Relaxed structures: LaNiO3

In LaNiO3, every Ni atom was replaced by Mn, Fe or Co. Each began in the structure of LaNiO3, and the atoms and the lattice relaxed within its symmetry.

LaNiO3 (P4/mbm), spin-polarized, unstable to distortion according to a learned potential, relaxed in r2SCAN:
{"group": "P4/mbm", "cell": {"a": 5.383, "c": 3.868}, "sites": [["La", "2c", 0, 0.5, 0.5], ["Ni", "2a", 0, 0, 0], ["O", "2b", 0, 0, 0.5], ["O", "4g", 0.2163, 0.7163, 0]]}

LaNiO3 (P4/mbm), spin-polarized, unstable to distortion according to a learned potential, relaxed in PBEsol (doubtful):
{"group": "P4/mbm", "cell": {"a": 5.319, "c": 3.853}, "sites": [["La", "2c", 0, 0.5, 0.5], ["Ni", "2a", 0, 0, 0], ["O", "2b", 0, 0, 0.5], ["O", "4g", 0.2167, 0.7167, 0]]}

LaMnO3 (P4/mbm), spin-polarized, unstable to distortion according to a learned potential, relaxed in r2SCAN:
{"group": "P4/mbm", "cell": {"a": 5.497, "c": 3.948}, "sites": [["La", "2c", 0, 0.5, 0.5], ["Mn", "2a", 0, 0, 0], ["O", "2b", 0, 0, 0.5], ["O", "4g", 0.2034, 0.7034, 0]]}

LaMnO3 (P4/mbm), spin-polarized, unstable to distortion according to a learned potential, relaxed in PBEsol:
{"group": "P4/mbm", "cell": {"a": 5.406, "c": 3.909}, "sites": [["La", "2c", 0, 0.5, 0.5], ["Mn", "2a", 0, 0, 0], ["O", "2b", 0, 0, 0.5], ["O", "4g", 0.2078, 0.7078, 0]]}

LaFeO3 (P4/mbm), spin-polarized, unstable to distortion according to a learned potential, relaxed in r2SCAN:
{"group": "P4/mbm", "cell": {"a": 5.513, "c": 3.97}, "sites": [["Fe", "2a", 0, 0, 0], ["La", "2c", 0, 0.5, 0.5], ["O", "2b", 0, 0, 0.5], ["O", "4g", 0.1957, 0.6957, 0]]}

LaFeO3 (P4/mbm), spin-polarized, unstable to distortion according to a learned potential, relaxed in PBEsol (doubtful):
{"group": "P4/mbm", "cell": {"a": 5.376, "c": 3.836}, "sites": [["Fe", "2a", 0, 0, 0], ["La", "2c", 0, 0.5, 0.5], ["O", "2b", 0, 0, 0.5], ["O", "4g", 0.2231, 0.7231, 0]]}

LaCoO3 (P4/mbm), spin-polarized, unstable to distortion according to a learned potential, relaxed in r2SCAN:
{"group": "P4/mbm", "cell": {"a": 5.362, "c": 3.829}, "sites": [["Co", "2a", 0, 0, 0], ["La", "2c", 0, 0.5, 0.5], ["O", "2b", 0, 0, 0.5], ["O", "4g", 0.2188, 0.7188, 0]]}

LaCoO3 (P4/mbm), spin-polarized, unstable to distortion according to a learned potential, relaxed in PBEsol (doubtful):
{"group": "P4/mbm", "cell": {"a": 5.315, "c": 3.852}, "sites": [["Co", "2a", 0, 0, 0], ["La", "2c", 0, 0.5, 0.5], ["O", "2b", 0, 0, 0.5], ["O", "4g", 0.2113, 0.7113, 0]]}
